Relaxed structures: Al6AsP2Sb3

A uniaxial stress strained Al6AsP2Sb3 along [001]. Positive strain is tensile. Indices refer to the conventional cell of the ordered crystal (Cm). The atoms and the rest of the lattice relaxed, so that the only stress is the imposed one.

Al6AsP2Sb3 (Cm), -1.6% uniaxial strain along [001], relaxed in PBE:
{"group": "Cm", "cell": {"a": 7.209, "b": 12.572, "c": 7.133, "beta": 108.68}, "sites": [["Al", "2a", 0.1615, 0, 0.4855], ["Al", "2a", 0.1665, 0.5, 0.021], ["Al", "4b", 0.1585, 0.3335, 0.4754], ["Al", "4b", 0.1783, 0.1715, 0.0215], ["As", "2a", 0.0412, 0, 0.122], ["P", "4b", 0.0412, 0.3338, 0.1229], ["Sb", "2a", 0.0426, 0.5, 0.6272], ["Sb", "4b", 0.0411, 0.1681, 0.6274]]}

Al6AsP2Sb3 (Cm), -0.8% uniaxial strain along [001], relaxed in PBE:
{"group": "Cm", "cell": {"a": 7.214, "b": 12.537, "c": 7.191, "beta": 109.04}, "sites": [["Al", "2a", 0.1614, 0, 0.4851], ["Al", "2a", 0.1661, 0.5, 0.0204], ["Al", "4b", 0.1583, 0.3335, 0.4749], ["Al", "4b", 0.1779, 0.1714, 0.0209], ["As", "2a", 0.0413, 0, 0.1228], ["P", "4b", 0.0412, 0.3338, 0.1235], ["Sb", "2a", 0.0432, 0.5, 0.6277], ["Sb", "4b", 0.0415, 0.1681, 0.6278]]}

Al6AsP2Sb3 (Cm), +0.8% uniaxial strain along [001], relaxed in PBE:
{"group": "Cm", "cell": {"a": 7.224, "b": 12.473, "c": 7.307, "beta": 109.72}, "sites": [["Al", "2a", 0.1683, 0.5, 0.9806], ["Al", "2a", 0.172, 0, 0.5156], ["Al", "4b", 0.1566, 0.1714, 0.9802], ["Al", "4b", 0.1752, 0.3336, 0.526], ["As", "2a", 0.292, 0, 0.8758], ["P", "4b", 0.2921, 0.3337, 0.8754], ["Sb", "2a", 0.2888, 0.5, 0.3715], ["Sb", "4b", 0.2906, 0.1681, 0.3716]]}

Al6AsP2Sb3 (Cm), +1.6% uniaxial strain along [001], relaxed in PBE:
{"group": "Cm", "cell": {"a": 7.227, "b": 12.444, "c": 7.365, "beta": 110.05}, "sites": [["Al", "2a", 0.1688, 0.5, 0.9811], ["Al", "2a", 0.172, 0, 0.516], ["Al", "4b", 0.1571, 0.1714, 0.9807], ["Al", "4b", 0.1753, 0.3336, 0.5264], ["As", "2a", 0.2919, 0, 0.8751], ["P", "4b", 0.2921, 0.3337, 0.8749], ["Sb", "2a", 0.2881, 0.5, 0.3711], ["Sb", "4b", 0.29, 0.1682, 0.3713]]}

Al6AsP2Sb3 (Cm), +1.6% uniaxial strain along [001], other dimensions held, relaxed in PBE:
{"group": "Cm", "cell": {"a": 7.233, "b": 12.504, "c": 7.365, "beta": 109.72}, "sites": [["Al", "2a", 0.1686, 0.5, 0.9812], ["Al", "2a", 0.1721, 0, 0.5159], ["Al", "4b", 0.1569, 0.1714, 0.9807], ["Al", "4b", 0.1754, 0.3336, 0.5263], ["As", "2a", "7/24", 0, 0.875], ["P", "4b", 0.2919, 0.3337, 0.8748], ["Sb", "2a", 0.2885, 0.5, 0.3714], ["Sb", "4b", 0.2904, 0.1682, 0.3715]]}
